Crystal record: CrNiCl3Br3 (R3)

CrNiCl3Br3 was derived from CrFeCl3Br3 (R3; itself made from FeCl3 by substitution) by replacing Fe by Ni.

How was it computed?
We optimised the atoms and lattice with plane-wave rev-vdW-DF2 in VASP, keeping the symmetry.

Computing times, on virtual CPUs of a shared server
Method | k-points | One run
rev-vdW-DF2 (VASP) | 7×7×7 | 2.9 min on 16 CPUs
One run is the wall time to compute the 8-atom cell from scratch, at fixed geometry with those k-points, plus any analysis of its bands, orbitals and charges, which differs between methods.

The density of states is a broadened average over interpolated bands, and can be 20% or more from the value at the Fermi level itself. rev-vdW-DF2 often misses the gap of magnetic compounds like this one. The formation energy's elemental references include the Br2 molecule. Bulk CrNiCl3Br3 was computed with one antiparallel order, which can lower its symmetry. At its relaxed geometry under rev-vdW-DF2, the parallel order ends within 15 meV per magnetic atom, so the true order is left open.

What does the calculation predict?
Method | Formation energy (eV/atom) | Spin moment per atom (μB) | Volume per atom (Å³) | Density of states at E_F (states/eV per atom)
rev-vdW-DF2 | −0.867 | 0.25 | 23.23 | 0.78

It has no band gap in rev-vdW-DF2, and the states at the Fermi level are mainly Ni d and Br p.

Where are the atoms?
data_CrNiCl3Br3
_symmetry_space_group_name_H-M 'R3'
_symmetry_Int_Tables_number 146
_cell_length_a 6.079
_cell_length_b 6.079
_cell_length_c 17.425
_cell_angle_alpha 90
_cell_angle_beta 90
_cell_angle_gamma 120
loop_
_atom_site_label
_atom_site_fract_x
_atom_site_fract_y
_atom_site_fract_z
Cl1 0.0015 0.6364 0.0773
Cr1 0 0 0.6708
Ni1 0 0 0.3354
Br1 0.0077 0.3297 0.254